Relaxed structures from a DFT study of Cd on Al's site in AlN (P63mc)

They can include metastable forms and reference structures, such as a clean host or a free molecule. Learned potentials proposed many of the starting structures, and made any amorphous part.

A periodic cell (Al31CdN32, charge -1), relaxed in DD-RSH-CAM:
64
Lattice="7.7677 2.6908 -4.9791 -1.5535 8.0724 -4.9791 7.7677 2.6908 4.9791" pbc="T T T"
N 4.658 9.875 -8.054
N 7.775 9.865 -8.049
Al 3.11 8.974 -7.456
Al 6.212 8.979 -7.464
N 7.759 6.52 -5.656
N 4.662 6.277 -5.561
N 3.149 8.967 -5.562
N 6.203 9.01 -5.571
N 9.35 8.988 -5.563
N 10.871 11.624 -5.563
Cd 7.769 4.483 -4.957
Al 3.108 7.174 -4.982
Al 6.21 7.214 -4.985
Al 9.312 7.199 -4.983
Al 7.779 9.85 -4.975
Al 4.666 9.871 -4.964
Al 10.879 9.863 -4.967
Al 12.402 12.552 -4.982
N 1.569 4.492 -3.084
N 4.658 4.484 -3.073
N 10.88 4.478 -3.071
N 3.106 7.176 -3.083
N 6.213 7.177 -3.073
N 9.312 7.173 -3.075
N 12.399 7.193 -3.091
N 4.662 9.849 -3.084
N 7.767 9.842 -3.091
N 10.865 9.871 -3.067
N 13.95 9.882 -3.091
N 7.77 4.483 -2.779
Al 3.105 3.585 -2.485
Al 1.561 6.274 -2.478
Al 4.661 6.277 -2.496
Al 10.865 6.275 -2.485
Al 3.114 8.964 -2.478
Al 6.214 8.971 -2.484
Al 9.317 8.963 -2.477
Al 12.421 8.972 -2.48
Al 6.203 3.585 -2.436
Al 9.334 3.58 -2.43
Al 7.763 6.289 -2.436
N 1.768 0.772 -0.678
N 13.768 6.164 -0.677
N 3.098 3.583 -0.585
N 4.658 6.28 -0.596
N 10.833 6.267 -0.592
N 9.343 8.933 -0.583
N 6.213 8.979 -0.584
N 6.178 3.583 -0.538
N 9.35 3.57 -0.534
N 7.752 6.312 -0.538
Al 3.137 1.774 -0.003
Al 4.638 4.492 0.007
Al 7.765 4.486 -0.031
Al 10.893 4.482 0.004
Al 6.196 7.191 0.008
Al 9.318 7.168 0.015
Al 12.392 7.158 -0.007
Al 7.799 9.849 -0.003
N 7.763 4.487 1.899
N 10.895 4.496 1.887
Al 6.184 3.579 2.471
Al 9.345 3.574 2.468
Al 7.76 6.308 2.471

A periodic cell (Al31CdN32, charge -2, net moment 1 μB), relaxed in DD-RSH-CAM:
64
Lattice="7.7677 2.6908 -4.9791 -1.5535 8.0724 -4.9791 7.7677 2.6908 4.9791" pbc="T T T"
N 4.645 9.864 -8.054
N 7.773 9.849 -8.047
Al 3.092 8.968 -7.451
Al 6.203 8.968 -7.461
N 7.739 6.553 -5.729
N 4.641 6.279 -5.565
N 3.129 8.959 -5.558
N 6.185 9.008 -5.57
N 9.352 8.969 -5.559
N 10.883 11.619 -5.562
Al 3.092 7.174 -4.979
Al 6.206 7.195 -4.997
Al 9.287 7.163 -4.986
Al 7.777 9.828 -4.978
Al 4.643 9.857 -4.958
Al 10.872 9.858 -4.97
Al 12.41 12.57 -4.988
Cd 7.776 4.496 -4.904
N 1.573 4.485 -3.099
N 4.649 4.478 -3.078
N 10.882 4.47 -3.064
N 3.096 7.169 -3.08
N 6.201 7.173 -3.077
N 9.306 7.177 -3.071
N 12.381 7.199 -3.097
N 4.658 9.836 -3.087
N 7.755 9.82 -3.102
N 10.853 9.869 -3.071
N 13.923 9.881 -3.107
Al 3.095 3.581 -2.489
N 7.752 4.465 -2.459
Al 1.552 6.254 -2.471
Al 4.653 6.27 -2.5
Al 10.859 6.271 -2.484
Al 3.115 8.962 -2.474
Al 6.205 8.967 -2.488
Al 9.307 8.967 -2.472
Al 12.405 8.972 -2.483
Al 6.172 3.565 -2.414
Al 9.34 3.564 -2.42
Al 7.757 6.292 -2.431
N 1.776 0.749 -0.745
N 13.759 6.163 -0.722
N 3.081 3.576 -0.593
N 4.65 6.273 -0.603
N 10.829 6.264 -0.594
N 9.336 8.935 -0.58
N 6.203 8.982 -0.591
N 6.114 3.55 -0.515
N 9.397 3.534 -0.517
N 7.744 6.36 -0.525
Al 7.755 4.476 -0.188
Al 3.095 1.768 -0.007
Al 4.611 4.484 0.008
Al 10.905 4.477 0.002
Al 6.182 7.198 0.001
Al 9.317 7.173 0.011
Al 12.405 7.156 -0.017
Al 7.783 9.86 -0.011
N 7.756 4.483 1.827
N 10.897 4.501 1.877
Al 6.188 3.584 2.431
Al 9.327 3.572 2.416
Al 7.747 6.296 2.417

A periodic cell (Al31CdN32, charge -3), relaxed in DD-RSH-CAM:
64
Lattice="7.7677 2.6908 -4.9791 -1.5535 8.0724 -4.9791 7.7677 2.6908 4.9791" pbc="T T T"
N 4.638 9.833 -8.03
N 7.781 9.861 -8.034
Al 3.094 8.966 -7.45
Al 6.205 8.974 -7.458
N 7.761 6.488 -5.708
N 4.639 6.275 -5.57
N 3.122 8.946 -5.567
N 9.357 8.945 -5.554
N 6.215 8.973 -5.573
N 10.893 11.601 -5.543
Al -0.014 7.213 -4.979
Al 3.097 7.176 -4.969
Al 6.225 7.152 -4.987
Al 9.294 7.152 -4.985
Al 4.657 9.85 -5.021
Al 7.792 9.808 -4.955
Al 10.87 9.853 -4.963
Al 12.421 12.629 -4.976
Cd 7.617 4.394 -4.908
N 12.351 7.231 -3.166
N 4.677 9.799 -3.161
N 1.565 4.495 -3.073
N 4.617 4.488 -3.06
N 10.894 4.473 -3.067
N 3.104 7.181 -3.071
N 6.217 7.167 -3.068
N 9.308 7.171 -3.071
N 7.761 9.815 -3.08
N 10.844 9.862 -3.064
N 13.924 9.885 -3.086
Al 6.29 3.63 -2.579
Al 3.093 3.582 -2.481
Al 1.562 6.265 -2.465
Al 4.658 6.272 -2.501
Al 10.882 6.274 -2.466
Al 3.141 8.99 -2.456
Al 6.202 8.967 -2.491
Al 9.308 8.959 -2.46
Al 12.403 8.969 -2.49
Al 9.378 3.566 -2.366
Al 7.772 6.317 -2.373
N 7.864 4.528 -2.199
N 13.521 6.041 -0.946
N 1.753 0.797 -0.734
N 6.116 3.541 -0.554
N 3.074 3.566 -0.592
N 4.649 6.288 -0.61
N 10.79 6.279 -0.573
N 6.193 9.002 -0.596
N 9.325 8.966 -0.567
N 9.455 3.493 -0.465
N 7.728 6.433 -0.472
Al 7.776 4.49 -0.249
Al 3.112 1.767 -0.011
Al 4.622 4.483 -0.047
Al 10.926 4.482 0.017
Al 12.43 7.144 -0.01
Al 6.165 7.228 0.02
Al 9.305 7.203 0.04
N 7.751 4.479 1.808
N 10.9 4.504 1.892
Al 6.148 3.563 2.306
Al 9.318 3.582 2.415
Al 7.746 6.278 2.42

A periodic cell (Al31CdN32, net moment 1 μB), relaxed in DD-RSH-CAM:
64
Lattice="7.7677 2.6908 -4.9791 -1.5535 8.0724 -4.9791 7.7677 2.6908 4.9791" pbc="T T T"
N 4.657 9.864 -8.061
N 7.773 9.857 -8.054
Al 3.107 8.963 -7.462
Al 6.212 8.972 -7.466
N 4.663 6.277 -5.565
N 7.761 6.527 -5.626
N 3.152 8.971 -5.57
N 6.203 9.011 -5.575
N 9.345 8.997 -5.571
N 10.862 11.626 -5.571
Cd 7.771 4.483 -5.059
Al 3.107 7.176 -4.989
Al 6.195 7.225 -4.984
Al 9.33 7.216 -4.984
Al 4.669 9.873 -4.973
Al 7.774 9.853 -4.982
Al 10.877 9.865 -4.974
Al 12.398 12.529 -4.984
N 1.558 4.488 -3.089
N 4.646 4.49 -3.077
N 10.886 4.485 -3.075
N 3.103 7.178 -3.092
N 6.203 7.186 -3.076
N 9.321 7.18 -3.082
N 12.409 7.187 -3.094
N 4.66 9.861 -3.089
N 7.77 9.85 -3.094
N 10.875 9.866 -3.074
N 13.962 9.877 -3.094
N 7.767 4.486 -2.763
Al -0.008 3.629 -2.497
Al 3.094 3.583 -2.488
Al 1.565 6.272 -2.485
Al 4.65 6.284 -2.495
Al 10.871 6.28 -2.487
Al 3.119 8.962 -2.485
Al 6.212 8.983 -2.487
Al 9.326 8.973 -2.483
Al 12.426 8.97 -2.485
Al 6.137 3.549 -2.448
Al 9.395 3.545 -2.444
Al 7.763 6.365 -2.448
N 1.774 0.769 -0.647
N 3.103 3.585 -0.588
N 6.204 3.599 -0.562
N 9.322 3.587 -0.56
N 13.763 6.16 -0.647
N 4.656 6.281 -0.598
N 7.752 6.282 -0.562
N 10.833 6.267 -0.596
N 9.342 8.929 -0.591
N 6.214 8.974 -0.588
Al 3.156 1.783 -0.002
Al 4.643 4.499 0
Al 7.764 4.487 0.037
Al 10.889 4.486 -0.003
Al 6.193 7.184 0
Al 9.319 7.164 0.006
Al 12.376 7.168 -0.005
Al 7.801 9.829 -0.002
N 7.766 4.486 1.947
N 10.89 4.491 1.885
Al 6.175 3.574 2.482
Al 9.358 3.566 2.476
